Orthorhombic HfTiV2O8 from first principles

This crystal was built from TiVO4 (Cmmm; itself made from TiO2 by substitution) by replacing 50% of the Ti by Hf in an ordered pattern.

How was it computed?
PBE: plane-wave DFT (VASP), gave the structure
SevenNet-l3i5: machine-learned potential, relaxed for itself
r2SCAN: meta-GGA DFT (VASP), at the PBE geometry

Computing times, on virtual CPUs of a shared server
Method | k-points | One run
PBE (VASP) | 8×8×8 | 3.6 min on 8 CPUs
r2SCAN (VASP) | 8×8×8 | 4.7 min on 16 CPUs
SevenNet-l3i5 | n/a | under 1 s on 1 CPU
One run is the wall time to compute the 12-atom cell from scratch, at fixed geometry with those k-points, plus any analysis of its bands, orbitals and charges, which differs between methods.

PBE often misses the gap of magnetic compounds like this one. Bulk HfTiV2O8 was computed with parallel spins. At its relaxed geometry under PBE, one antiparallel start ends about 65 meV per magnetic atom higher, and no other order was tried.

Where are the atoms?
The crystal is orthorhombic (Immm). Its primitive cell in extended XYZ format, in Å:
12
Lattice="3.2775 -3.3134 3.0069 3.2775 3.3134 3.0069 -3.2775 3.3134 3.0069" pbc="T T T"
O 0 4.583 4.51
O 3.278 1.221 4.51
O 5.229 0 5.942
O 1.951 3.313 6.085
O 1.326 0 5.942
O 1.326 0 3.078
O 0 2.044 4.51
O 3.278 -1.221 4.51
Hf 0 0 1.503
Ti 0 0 4.51
V 0 3.313 3.023
V 0 3.313 5.998

What does the calculation predict?
Formation energy (eV/atom): PBE gives −2.763
Spin moment per atom (μB): PBE gives 0.17, r2SCAN gives 0.17
Volume per atom (Å³): PBE gives 10.88, SevenNet-l3i5 gives 10.98
Bulk modulus (GPa): SevenNet-l3i5 gives 222

It has no band gap in PBE, and the states at the Fermi level are mainly V d.

What is known of its stability?
At 0 K, SevenNet-l3i5 finds no imaginary vibration at the zone centre. Its PBE energy of mixing from TiVO4 and HfVO4 in the Cmmm structure is +7 meV/atom.